Relaxed structures: La3TiAl2O9

Biaxial strain was applied to La3TiAl2O9 in the (001) plane. Positive strain is tensile. The atoms and the rest of the lattice relaxed, so that the only stress is the imposed one.

La3TiAl2O9 (Cmmm), -0.8% biaxial strain in the (001) plane, spin-polarized, relaxed in r2SCAN (VASP):
{"group": "Cmmm", "cell": {"a": 5.365, "b": 16.141, "c": 3.888}, "sites": [["Al", "4i", 0, 0.1693, 0], ["La", "2d", 0, 0, 0.5], ["La", "4j", 0, 0.331, 0.5], ["O", "2c", 0, 0.5, 0.5], ["O", "4e", 0.25, 0.25, 0], ["O", "4j", 0, 0.1704, 0.5], ["O", "8p", 0.241, 0.0871, 0], ["Ti", "2b", 0, 0.5, 0]]}

La3TiAl2O9 (Cmmm), -0.8% biaxial strain in the (001) plane, spin-polarized, relaxed in PBEsol (VASP):
{"group": "Cmmm", "cell": {"a": 5.353, "b": 16.059, "c": 3.858}, "sites": [["Al", "4i", 0, 0.169, 0], ["La", "2d", 0, 0, 0.5], ["La", "4j", 0, 0.3312, 0.5], ["O", "2c", 0, 0.5, 0.5], ["O", "4e", 0.25, 0.25, 0], ["O", "4j", 0, 0.1698, 0.5], ["O", "8p", 0.2417, 0.0864, 0], ["Ti", "2b", 0, 0.5, 0]]}

La3TiAl2O9 (Cmmm), +0.8% biaxial strain in the (001) plane, spin-polarized, relaxed in r2SCAN (VASP):
{"group": "Cmmm", "cell": {"a": 5.452, "b": 16.401, "c": 3.836}, "sites": [["Al", "4i", 0, 0.1688, 0], ["La", "2d", 0, 0, 0.5], ["La", "4j", 0, 0.3305, 0.5], ["O", "2c", 0, 0.5, 0.5], ["O", "4e", 0.25, 0.25, 0], ["O", "4j", 0, 0.1707, 0.5], ["O", "8p", 0.2408, 0.0869, 0], ["Ti", "2b", 0, 0.5, 0]]}

La3TiAl2O9 (Cmmm), +0.8% biaxial strain in the (001) plane, spin-polarized, relaxed in PBEsol (VASP):
{"group": "Cmmm", "cell": {"a": 5.44, "b": 16.318, "c": 3.81}, "sites": [["Al", "4i", 0, 0.1686, 0], ["La", "2d", 0, 0, 0.5], ["La", "4j", 0, 0.3307, 0.5], ["O", "2c", 0, 0.5, 0.5], ["O", "4e", 0.25, 0.25, 0], ["O", "4j", 0, 0.1702, 0.5], ["O", "8p", 0.2417, 0.0863, 0], ["Ti", "2b", 0, 0.5, 0]]}

La3TiAl2O9 (Cmmm), +1.6% biaxial strain in the (001) plane, spin-polarized, relaxed in r2SCAN (VASP):
{"group": "Cmmm", "cell": {"a": 5.495, "b": 16.531, "c": 3.813}, "sites": [["Al", "4i", 0, 0.1686, 0], ["La", "2d", 0, 0, 0.5], ["La", "4j", 0, 0.3302, 0.5], ["O", "2c", 0, 0.5, 0.5], ["O", "4e", 0.25, 0.25, 0], ["O", "4j", 0, 0.1709, 0.5], ["O", "8p", 0.2406, 0.0868, 0], ["Ti", "2b", 0, 0.5, 0]]}

La3TiAl2O9 (Cmmm), +1.6% biaxial strain in the (001) plane, spin-polarized, relaxed in PBEsol (VASP):
{"group": "Cmmm", "cell": {"a": 5.483, "b": 16.448, "c": 3.789}, "sites": [["Al", "4i", 0, 0.1684, 0], ["La", "2d", 0, 0, 0.5], ["La", "4j", 0, 0.3303, 0.5], ["O", "2c", 0, 0.5, 0.5], ["O", "4e", 0.25, 0.25, 0], ["O", "4j", 0, 0.1704, 0.5], ["O", "8p", 0.2419, 0.0862, 0], ["Ti", "2b", 0, 0.5, 0]]}

La3TiAl2O9 (Cmmm), +1.6% biaxial strain in the (001) plane, other dimensions held, spin-polarized, relaxed in r2SCAN (VASP):
{"group": "Cmmm", "cell": {"a": 5.495, "b": 16.531, "c": 3.864}, "sites": [["Al", "4i", 0, 0.1687, 0], ["La", "2d", 0, 0, 0.5], ["La", "4j", 0, 0.3301, 0.5], ["O", "2c", 0, 0.5, 0.5], ["O", "4e", 0.25, 0.25, 0], ["O", "4j", 0, 0.171, 0.5], ["O", "8p", 0.2407, 0.0869, 0], ["Ti", "2b", 0, 0.5, 0]]}

La3TiAl2O9 (Cmmm), +1.6% biaxial strain in the (001) plane, other dimensions held, spin-polarized, relaxed in PBEsol (VASP):
{"group": "Cmmm", "cell": {"a": 5.483, "b": 16.448, "c": 3.833}, "sites": [["Al", "4i", 0, 0.1685, 0], ["La", "2d", 0, 0, 0.5], ["La", "4j", 0, 0.3304, 0.5], ["O", "2c", 0, 0.5, 0.5], ["O", "4e", 0.25, 0.25, 0], ["O", "4j", 0, 0.1705, 0.5], ["O", "8p", 0.2417, 0.0863, 0], ["Ti", "2b", 0, 0.5, 0]]}
